Relaxed structures: PbCd3SSe3

In PbCd3SSe3, every Cd atom was replaced by Mg or Zn. Each began in the structure of PbCd3SSe3, and the atoms and the lattice relaxed within its symmetry.

PbCd3SSe3 (Pmm2), relaxed in OFR2 (VASP):
{"group": "Pmm2", "cell": {"a": 4.312, "b": 9.01, "c": 6.102}, "sites": [["Cd", "1c", 0.5, 0, 0.5075], ["Cd", "2g", 0, 0.2255, 0.9898], ["Pb", "1d", 0.5, 0.5, 0.496], ["S", "1a", 0, 0, 0.7352], ["Se", "1b", 0, 0.5, 0.8096], ["Se", "2h", 0.5, 0.2259, 0.2361]]}

PbCd3SSe3 (Pmm2), relaxed in LDA (CP2K):
{"group": "Pmm2", "cell": {"a": 4.266, "b": 8.897, "c": 6.069}, "sites": [["Cd", "1c", 0.5, 0, 0.5061], ["Cd", "2g", 0, 0.226, 0.9902], ["Pb", "1d", 0.5, 0.5, 0.4977], ["S", "1a", 0, 0, 0.7353], ["Se", "1b", 0, 0.5, 0.8062], ["Se", "2h", 0.5, 0.2277, 0.2371]]}

PbMg3SSe3 (Pmm2), relaxed in PBEsol (our DFT code) (doubtful: two programs disagree under PBEsol):
{"group": "Pmm2", "cell": {"a": 4.226, "b": 8.948, "c": 5.862}, "sites": [["Mg", "1c", 0.5, 0, 0.5118], ["Mg", "2g", 0, 0.2232, 0.9883], ["Pb", "1d", 0.5, 0.5, 0.4877], ["S", "1a", 0, 0, 0.7353], ["Se", "1b", 0, 0.5, 0.8241], ["Se", "2h", 0.5, 0.2175, 0.2322]]}

PbMg3SSe3 (Pmm2), relaxed in OFR2 (VASP):
{"group": "Pmm2", "cell": {"a": 4.204, "b": 8.944, "c": 5.811}, "sites": [["Mg", "1c", 0.5, 0, 0.5119], ["Mg", "2g", 0, 0.2236, 0.9879], ["Pb", "1d", 0.5, 0.5, 0.4856], ["S", "1a", 0, 0, 0.7359], ["Se", "1b", 0, 0.5, 0.8269], ["Se", "2h", 0.5, 0.2162, 0.2319]]}

PbMg3SSe3 (Pmm2), relaxed in LDA (CP2K):
{"group": "Pmm2", "cell": {"a": 4.19, "b": 8.941, "c": 5.819}, "sites": [["Mg", "1c", 0.5, 0, 0.5114], ["Mg", "2g", 0, 0.2248, 0.988], ["Pb", "1d", 0.5, 0.5, 0.4862], ["S", "1a", 0, 0, 0.7378], ["Se", "1b", 0, 0.5, 0.8173], ["Se", "2h", 0.5, 0.2197, 0.2357]]}

PbZn3SSe3 (Pmm2), relaxed in r2SCAN (our DFT code):
{"group": "Pmm2", "cell": {"a": 4.036, "b": 8.883, "c": 5.626}, "sites": [["Pb", "1d", 0.5, 0.5, 0.4907], ["S", "1a", 0, 0, 0.7271], ["Se", "1b", 0, 0.5, 0.8519], ["Se", "2h", 0.5, 0.2105, 0.2268], ["Zn", "1c", 0.5, 0, 0.5006], ["Zn", "2g", 0, 0.2121, 0.9881]]}

PbZn3SSe3 (Pmm2), relaxed in OFR2 (VASP):
{"group": "Pmm2", "cell": {"a": 4.016, "b": 8.802, "c": 5.569}, "sites": [["Pb", "1d", 0.5, 0.5, 0.4913], ["S", "1a", 0, 0, 0.7264], ["Se", "1b", 0, 0.5, 0.855], ["Se", "2h", 0.5, 0.2115, 0.2266], ["Zn", "1c", 0.5, 0, 0.5011], ["Zn", "2g", 0, 0.2131, 0.9865]]}

PbZn3SSe3 (Pmm2), relaxed in LDA (CP2K):
{"group": "Pmm2", "cell": {"a": 3.966, "b": 8.707, "c": 5.539}, "sites": [["Pb", "1d", 0.5, 0.5, 0.4922], ["S", "1a", 0, 0, 0.7272], ["Se", "1b", 0, 0.5, 0.8518], ["Se", "2h", 0.5, 0.2124, 0.2279], ["Zn", "1c", 0.5, 0, 0.5019], ["Zn", "2g", 0, 0.2133, 0.9856]]}

PbZn3SSe3 (Pmm2), held on the lattice of PbCd3SSe3, relaxed in r2SCAN (our DFT code):
{"group": "Pmm2", "cell": {"a": 4.342, "b": 9.093, "c": 6.136}, "sites": [["Pb", "1d", 0.5, 0.5, 0.5111], ["S", "1a", 0, 0, 0.7299], ["Se", "1b", 0, 0.5, 0.831], ["Se", "2h", 0.5, 0.2112, 0.2218], ["Zn", "1c", 0.5, 0, 0.4884], ["Zn", "2g", 0, 0.2034, 0.998]]}

PbZn3SSe3 (Pmm2), held on the lattice of PbCd3SSe3, relaxed in PBEsol (our DFT code):
{"group": "Pmm2", "cell": {"a": 4.305, "b": 8.968, "c": 6.114}, "sites": [["Pb", "1d", 0.5, 0.5, 0.5092], ["S", "1a", 0, 0, 0.73], ["Se", "1b", 0, 0.5, 0.8321], ["Se", "2h", 0.5, 0.2129, 0.2223], ["Zn", "1c", 0.5, 0, 0.4916], ["Zn", "2g", 0, 0.2071, 0.9963]]}

PbZn3SSe3 (Pmm2), held on the lattice of PbCd3SSe3, relaxed in OFR2 (VASP):
{"group": "Pmm2", "cell": {"a": 4.312, "b": 9.009, "c": 6.102}, "sites": [["Pb", "1d", 0.5, 0.5, 0.5097], ["S", "1a", 0, 0, 0.7293], ["Se", "1b", 0, 0.5, 0.8323], ["Se", "2h", 0.5, 0.2126, 0.2222], ["Zn", "1c", 0.5, 0, 0.4899], ["Zn", "2g", 0, 0.2063, 0.9973]]}

PbZn3SSe3 (Pmm2), held on the lattice of PbCd3SSe3, relaxed in LDA (CP2K):
{"group": "Pmm2", "cell": {"a": 4.266, "b": 8.897, "c": 6.07}, "sites": [["Pb", "1d", 0.5, 0.5, 0.5095], ["S", "1a", 0, 0, 0.7301], ["Se", "1b", 0, 0.5, 0.8296], ["Se", "2h", 0.5, 0.2133, 0.2229], ["Zn", "1c", 0.5, 0, 0.4935], ["Zn", "2g", 0, 0.2076, 0.9958]]}
